Relaxed structures: Cr3Ge

Superlattices of Cr3Ge and Cr3Sn were built with (0001) interfaces. Each has n planes of Ge and then n of Sn, and n was varied. Each stands free: its atoms and lattice relaxed, so the two kinds of layer share one in-plane lattice. The two pure crystals are given unstrained, in the same structure.

Cr3Ge (P63/mmc), relaxed in optB86b-vdW (VASP):
{"group": "P6_3/mmc", "cell": {"a": 5.15, "c": 4.223}, "sites": [["Cr", "6h", 0.1569, 0.3137, 0.25], ["Ge", "2d", "1/3", "2/3", 0.75]]}

Cr6SnGe (P-6m2), 1 + 1 superlattice, relaxed in PBEsol (our DFT code):
{"group": "P-6m2", "cell": {"a": 5.303, "c": 4.204}, "sites": [["Cr", "3j", 0.3071, 0.1536, 0], ["Cr", "3k", 0.1472, 0.2943, 0.5], ["Ge", "1f", "2/3", "1/3", 0.5], ["Sn", "1c", "1/3", "2/3", 0]]}

Cr6SnGe (P-6m2), 1 + 1 superlattice, relaxed in optB86b-vdW (VASP):
{"group": "P-6m2", "cell": {"a": 5.354, "c": 4.218}, "sites": [["Cr", "3j", 0.3036, 0.1518, 0], ["Cr", "3k", 0.1456, 0.2912, 0.5], ["Ge", "1f", "2/3", "1/3", 0.5], ["Sn", "1c", "1/3", "2/3", 0]]}

Cr6SnGe (P-6m2), 1 + 1 superlattice, relaxed in HSE06 (our DFT code):
{"group": "P-6m2", "cell": {"a": 5.359, "c": 4.208}, "sites": [["Cr", "3j", 0.2927, 0.1463, 0], ["Cr", "3k", 0.1422, 0.2845, 0.5], ["Ge", "1f", "2/3", "1/3", 0.5], ["Sn", "1c", "1/3", "2/3", 0]]}

Cr6SnGe (P-3m1), 2 + 2 superlattice, relaxed in PBEsol (our DFT code):
{"group": "P-3m1", "cell": {"a": 5.296, "c": 8.421}, "sites": [["Cr", "6i", 0.1484, 0.2969, 0.3662], ["Cr", "6i", 0.1531, 0.3061, 0.8812], ["Ge", "2d", "1/3", "2/3", 0.1265], ["Sn", "2d", "1/3", "2/3", 0.6203]]}

Cr6SnGe (P-3m1), 2 + 2 superlattice, relaxed in optB86b-vdW (VASP):
{"group": "P-3m1", "cell": {"a": 5.346, "c": 8.448}, "sites": [["Cr", "6i", 0.1467, 0.2933, 0.3663], ["Cr", "6i", 0.1516, 0.3032, 0.8809], ["Ge", "2d", "1/3", "2/3", 0.1265], ["Sn", "2d", "1/3", "2/3", 0.6201]]}

Cr6SnGe (P-3m1), 2 + 2 superlattice, relaxed in HSE06 (our DFT code):
{"group": "P-3m1", "cell": {"a": 5.351, "c": 8.427}, "sites": [["Cr", "6i", 0.1434, 0.2869, 0.3695], ["Cr", "6i", 0.1456, 0.2913, 0.879], ["Ge", "2d", "1/3", "2/3", 0.1249], ["Sn", "2d", "1/3", "2/3", 0.6231]]}

Cr3Sn (P63/mmc), relaxed in PBEsol (our DFT code):
{"group": "P6_3/mmc", "cell": {"a": 5.507, "c": 4.201}, "sites": [["Cr", "6h", 0.1419, 0.2839, 0.25], ["Sn", "2d", "1/3", "2/3", 0.75]]}

Cr3Sn (P63/mmc), relaxed in optB86b-vdW (VASP):
{"group": "P6_3/mmc", "cell": {"a": 5.55, "c": 4.216}, "sites": [["Cr", "6h", 0.1408, 0.2816, 0.25], ["Sn", "2d", "1/3", "2/3", 0.75]]}

Cr3Sn (P63/mmc), relaxed in HSE06 (our DFT code):
{"group": "P6_3/mmc", "cell": {"a": 5.544, "c": 4.231}, "sites": [["Cr", "6h", 0.1375, 0.275, 0.25], ["Sn", "2d", "1/3", "2/3", 0.75]]}
